Relaxed structures: Ge3Si3N8

In Ge3Si3N8, one Ge atom in 6 (site 2 of 3) was replaced by V or Sb. All runs used one cell of 28 atoms, in which the atoms and the lattice relaxed.

Ge3Si3N8 (Cc), relaxed in PBEsol (Quantum ESPRESSO):
{"group": "Cc", "cell": {"a": 8.028, "b": 13.772, "c": 5.796, "beta": 90.48}, "sites": [["Ge", "4a", 0.1635, 0.0839, 0.0059], ["Ge", "4a", 0.3271, 0.2471, 0.3064], ["Ge", "4a", 0.4742, 0.0415, 0.307], ["N", "4a", 0.0091, 0.3302, 0.8709], ["N", "4a", 0.1516, 0.1634, 0.7513], ["N", "4a", 0.1575, 0.1574, 0.2711], ["N", "4a", 0.1912, 0.4992, 0.2663], ["N", "4a", 0.2828, 0.3339, 0.542], ["N", "4a", 0.3517, 0.3045, 0.0182], ["N", "4a", 0.3663, 0.0246, 0.0313], ["N", "4a", 0.493, 0.4945, 0.0101], ["Si", "4a", 0.037, 0.1293, 0.5059], ["Si", "4a", 0.2041, 0.2857, 0.8002], ["Si", "4a", 0.2909, 0.4604, 0.5172]]}

V substituting for Ge (site 2 of 3) in Ge3Si3N8 (Cc), 1 in 6, spin-polarized, relaxed in PBEsol (Quantum ESPRESSO):
28
Lattice="0.0237 0.0067 5.8038 4.005 -6.8983 0.0084 4.0321 6.9142 0.0242" pbc="T T T"
Si 3.718 -5.105 0.049
V 6.731 -1.144 0.037
N 5.199 -4.179 0.116
Si 1.687 -0.546 0.117
N 0.073 0.09 0.081
N 1.749 -2.293 0.248
N 5.091 -0.327 0.204
N 2.807 -4.637 1.473
N 2.481 0.003 1.571
N 2.771 4.738 1.577
Ge 5.416 -3.409 1.795
Si 2.391 -2.95 1.751
Ge 4.231 -0.563 1.805
N 3.96 -2.333 2.167
Si 3.743 5.127 2.949
N 0.062 -0.078 2.973
Si 1.685 0.545 3.017
Ge 6.734 1.175 2.969
N 5.238 4.224 3.032
N 5.1 0.361 3.104
N 1.749 2.285 3.157
N 2.807 4.644 4.339
N 2.498 -0.004 4.465
N 6.793 2.189 4.508
Si 2.393 2.972 4.646
Ge 4.235 0.597 4.701
Ge 5.437 3.43 4.707
N 3.968 2.369 5.066

Sb substituting for Ge (site 2 of 3) in Ge3Si3N8 (Cc), 1 in 6, spin-polarized, relaxed in PBEsol (Quantum ESPRESSO):
28
Lattice="0.0047 0.072 5.8023 4.0779 -6.9745 -0.0827 4.09 6.9821 0.0884" pbc="T T T"
Si 3.838 -5.099 0.014
N 5.293 -4.141 0.017
Si 1.765 -0.544 0.145
N 1.792 -2.315 0.212
N 0.231 0.226 0.22
N 4.977 -0.304 0.273
N 2.884 -4.671 1.439
N 2.84 4.787 1.515
N 2.509 -0.04 1.64
Ge 5.53 -3.398 1.715
Si 2.461 -2.979 1.719
Ge 4.254 -0.573 1.905
N 4.04 -2.375 2.151
Si 3.821 5.155 2.882
Si 1.66 0.559 3.028
Ge 6.834 1.19 3.005
N 5.34 4.284 3.038
N 1.74 2.302 3.137
N 4.121 6.885 3.111
N 5.176 0.374 3.167
N 2.813 4.609 4.17
N 2.515 0.076 4.476
N 6.868 2.227 4.556
Si 2.407 3 4.615
Ge 4.237 0.694 4.722
Ge 5.509 3.505 4.733
N 4.003 2.46 5.065
Sb 6.797 -0.943 5.572
